Computed properties of Mg6CuS7 (R-3m)

Mg6CuS7 was modelled from Mg6ZnO7 (R-3m; itself made from MgO by substitution) by replacing O by S, then replacing Zn by Cu.

VASP relaxed the cell in PBE, with PBE PAW potentials (Mg, S, Cu), a 500 eV cutoff, Gaussian smearing of 0.1 eV. A copy was also relaxed with the machine-learned potential MACE-MPA-0.

Computing times, on virtual CPUs of a shared server
Method | k-points | One run
PBE (VASP) | 9×9×9 | 5.8 min on 16 CPUs
MACE-MPA-0 | n/a | under 1 s on 1 CPU
One run is the wall time to compute the 14-atom cell from scratch, at fixed geometry with those k-points, plus any analysis of its bands, orbitals and charges, which differs between methods.

A machine-learned potential finds that this structure, once disturbed, distorts and gains at least 6 meV per atom. The density of states is a broadened average over interpolated bands, and can be 20% or more from the value at the Fermi level itself. The orbitals' densities at the program's own Fermi level add up to more than the PBE density of states. Two such values in three are over 10% too low, and some by half. The formation energy's elemental references include the S8 molecule. The spins were started parallel, and another order may lie lower.

{"space_group": "R-3m (No. 166, hexagonal axes)", "abc_angstrom": [3.67, 3.67, 62.774], "angles": [90, 90, 120], "sites": [["S", "6c", 0, 0, 0.2149], ["S", "3b", 0, 0, 0.5], ["S", "6c", 0, 0, 0.0703], ["S", "6c", 0, 0, 0.355], ["Mg", "6c", 0, 0, 0.4277], ["Mg", "6c", 0, 0, 0.1426], ["Mg", "6c", 0, 0, 0.2872], ["Cu", "3a", 0, 0, 0]]}

Property | PBE | MACE-MPA-0
Formation energy (eV/atom) | −1.191 | −1.201
Spin moment per atom (μB) | 0.06 | n/a
Volume per atom (Å³) | 17.43 | 17.51
Density of states within 0.4 eV of E_F (states/eV per atom) | 0.23 | n/a

It has no band gap in PBE, and the states at the Fermi level are mainly Cu d and S p.

At 0 K, MACE-MPA-0 finds it unstable against strain.